Monoclinic Co2PtCu8 from first principles

This crystal was derived from Co2PtNi8 (C2/m) by replacing Ni by Cu.

The geometry is from r2SCAN (VASP, 500 eV cutoff) under symmetry constraints. Values from PBEsol (VASP) and the machine-learned potential MACE-MPA-0 follow a separate relaxation.

Computing times, on virtual CPUs of a shared Intel Xeon server
Method | k-points | One run
r2SCAN (VASP) | 9×6×9 | 14 min on 16 CPUs
PBEsol (VASP) | 9×6×9 | 3.7 min on 12 CPUs
MACE-MPA-0 | n/a | under 1 s on 1 CPU
One run is the wall time to compute the 11-atom cell from scratch, at fixed geometry with those k-points, plus any analysis of its bands, orbitals and charges, which differs between methods.

r2SCAN tends to overstate a metal's moments. The density of states is a broadened average over interpolated bands, and can be 20% or more from the value at the Fermi level itself. Bulk Co2PtCu8 was computed with parallel spins. At its relaxed geometry under PBEsol, one antiparallel start ends about 170 meV per magnetic atom higher, and no other order was tried. That test may not hold for r2SCAN, which finds much larger moments.

The crystal is monoclinic (C2/m). Its primitive cell in POSCAR format:
Co2PtCu8
1.0
0 3.7078 0
-1.3415 0 5.3567
6.5511 -1.8539 0.1787
Co Cu Pt
2 8 1
Direct
0.2702 0.3714 0.5404
0.7298 0.6286 0.4596
0.0917 0.461 0.1833
0.9083 0.539 0.8167
0.1857 0.9076 0.3714
0.8143 0.0924 0.6286
0.3632 0.8156 0.7264
0.6368 0.1844 0.2736
0.4509 0.2803 0.9018
0.5491 0.7197 0.0982
0 0 0

Property | Method and value
Formation energy (eV/atom) | r2SCAN gives 0.032, PBEsol gives 0.051, MACE-MPA-0 gives 0.034
Spin moment per atom (μB) | r2SCAN gives 0.35, PBEsol gives 0.28
Volume per atom (Å³) | r2SCAN gives 11.91, PBEsol gives 11.60, MACE-MPA-0 gives 12.25
Bulk modulus (GPa) | MACE-MPA-0 gives 144
Density of states within 0.4 eV of E_F (states/eV per atom) | r2SCAN gives 0.47, PBEsol gives 0.68

It has no band gap in r2SCAN, and the states at the Fermi level are mainly Co d and Cu d.

At 0 K, MACE-MPA-0 finds no imaginary vibration in a supercell of 22 atoms. In r2SCAN it is unstable against its elements.